Relaxed structures: NiSnO2Cl2

A uniaxial stress strained a sheet of NiSnO2Cl2 along a shortest lattice vector. Positive strain is tensile. The atoms and the rest of the lattice relaxed, so that the only stress is the imposed one.

A sheet of NiSnO2Cl2, spin-polarized, relaxed in LDA (Quantum ESPRESSO) (doubtful):
6
Lattice="0 -3.9653 0 3.3347 0 0 0 0 18.2482" pbc="T T F"
Cl 1.667 0 6.577
Ni 0 0 8.042
O 0 -1.983 8.619
O 1.667 0 9.483
Sn 1.667 -1.983 9.818
Cl 0 -1.983 11.724

A sheet of NiSnO2Cl2, -0.75% uniaxial strain along a shortest lattice vector, spin-polarized, relaxed in LDA (Quantum ESPRESSO) (doubtful):
6
Lattice="0 -3.9697 0 3.3092 0 0 0 0 18.2482" pbc="T T F"
Cl 1.655 0 6.567
Ni 0 0 8.04
O 0 -1.985 8.614
O 1.655 0 9.488
Sn 1.655 -1.985 9.822
Cl 0 -1.985 11.733

A sheet of NiSnO2Cl2, +0.75% uniaxial strain along a shortest lattice vector, spin-polarized, relaxed in LDA (Quantum ESPRESSO) (doubtful):
6
Lattice="0 -3.9609 0 3.3592 0 0 0 0 18.2482" pbc="T T F"
Cl 1.68 0 6.586
Ni 0 0 8.044
O 0 -1.98 8.624
O 1.68 0 9.479
Sn 1.68 -1.98 9.815
Cl 0 -1.98 11.715

A sheet of NiSnO2Cl2, +1.5% uniaxial strain along a shortest lattice vector, spin-polarized, relaxed in LDA (Quantum ESPRESSO) (doubtful):
6
Lattice="0 -3.9553 0 3.3842 0 0 0 0 18.2482" pbc="T T F"
Cl 1.692 0 6.595
Ni 0 0 8.045
O 0 -1.978 8.63
O 1.692 0 9.475
Sn 1.692 -1.978 9.812
Cl 0 -1.978 11.707

A sheet of NiSnO2Cl2, +1.5% uniaxial strain along a shortest lattice vector, other dimensions held, spin-polarized, relaxed in LDA (Quantum ESPRESSO) (doubtful):
6
Lattice="0 -3.9646 0 3.3842 0 0 0 0 18.2482" pbc="T T F"
Cl 1.692 0 6.597
Ni 0 0 8.048
O 0 -1.982 8.629
O 1.692 0 9.476
Sn 1.692 -1.982 9.809
Cl 0 -1.982 11.704
